Magnetic moments of Mg3Mn3B4O12 (R3)

The starting structure is that of Cd3Zn3B4O12 (R3), with Cd replaced by Mn, and Zn replaced by Mg.

VASP relaxed the atoms and the lattice in PBE+U, with PBE PAW potentials (B, O, Mg, Mn_pv), a 520 eV cutoff, Gaussian smearing of 0.05 eV, U = 3.9 eV on Mn d and 4×4×4 k-points along the computed cell's own vectors. r2SCAN was run once at that geometry, with no U, from the same starting spins. The spins are collinear and spin–orbit coupling is left out, so no moment has an orbital part. An atom's moment is the part within a sphere round it, so the atoms' moments needn't add up to the cell's. In a test, such moments on V to Ni lay typically 0.2 to 0.4 μB from measured ordered moments. In a test, a search of spin orders like the one below ended with antiparallel spins for three in four known antiferromagnets, and with parallel ones for seven in eight ferromagnets.

Computing times, on virtual CPUs of a shared Intel Xeon server
Method | k-points | Work | Runs | Total CPU time
PBE+U (VASP) | 4×4×4 | 1 cell of 22 atoms, relaxed | 5 | 78 min
r2SCAN (VASP) | 4×4×4 | 1 cell of 22 atoms, fixed geometry | 1 | 50 min
A total includes any relaxation, mostly from another method's geometry, and further runs for band edges, spin states, other properties or references, whose cells and meshes can differ.

The PBE+U formation energy is against the pure elements, each relaxed by the same method but with no U on Mn. It includes the fitted corrections of Wang et al. (2021) that the Materials Project uses: −0.687 eV for each O and −1.668 eV for each Mn. In a test on known compounds, such values lay typically 0.05 eV per atom from measured enthalpies, and over 0.18 in one case of ten. It doesn't show whether the crystal is stable against other compounds.

The crystal is trigonal (R3). Its 22-atom cell in fractional coordinates:
a, b, c = 6.389, 6.389, 6.389 Å; α, β, γ = 81.74°, 81.74°, 81.74°
B 0.8966 0.8966 0.8966
B 0.4028 0.4028 0.4028
B 0.6415 0.6415 0.6415
B 0.1483 0.1483 0.1483
O 0.8069 0.0902 0.7981
O 0.7981 0.8069 0.0902
O 0.0902 0.7981 0.8069
O 0.3279 0.2902 0.595
O 0.595 0.3279 0.2902
O 0.2902 0.595 0.3279
O 0.8321 0.5631 0.5291
O 0.5291 0.8321 0.5631
O 0.5631 0.5291 0.8321
O 0.3397 0.0484 0.0558
O 0.0558 0.3397 0.0484
O 0.0484 0.0558 0.3397
Mg 0.5091 0.226 0.8336
Mg 0.8336 0.5091 0.226
Mg 0.226 0.8336 0.5091
Mn 0.0085 0.3349 0.7248
Mn 0.7248 0.0085 0.3349
Mn 0.3349 0.7248 0.0085

Spin moments in μB, in the same order of atoms:
PBE+U: 0.00 0.00 0.00 0.00 0.02 0.01 −0.01 0.02 0.02 −0.01 0.02 0.01 −0.01 −0.01 0.02 0.02 0.00 0.00 0.00 4.62 4.62 −4.62
r2SCAN: 0.00 0.00 0.00 0.00 0.04 0.03 −0.02 0.03 0.03 −0.03 0.03 0.02 −0.02 −0.02 0.03 0.03 0.00 0.00 0.00 4.54 4.53 −4.53

Net spin moment of the 22-atom cell: PBE+U gives 5.00 μB, r2SCAN gives 5.00 μB
Formation energy: PBE+U gives −2.701 eV/atom
Volume: PBE+U gives 11.52 Å³ per atom

In PBE+U the state given has antiparallel spins that don't cancel, and a gap at the computed k-points. Its spins started with sizes of 5 μB on Mn. The crystal was first relaxed from a start with parallel spins, and one other pattern of signs was then tried at that geometry. That lay 3 meV per atom of Mn below the first state, so it was relaxed in its turn and is the one given. The first had parallel spins, with a net moment of 15.00 μB for this cell. So small a difference leaves the true order open. The relaxation kept the symmetry of the atoms and their starting spins. Any distortions of under 0.02 Å were then averaged out.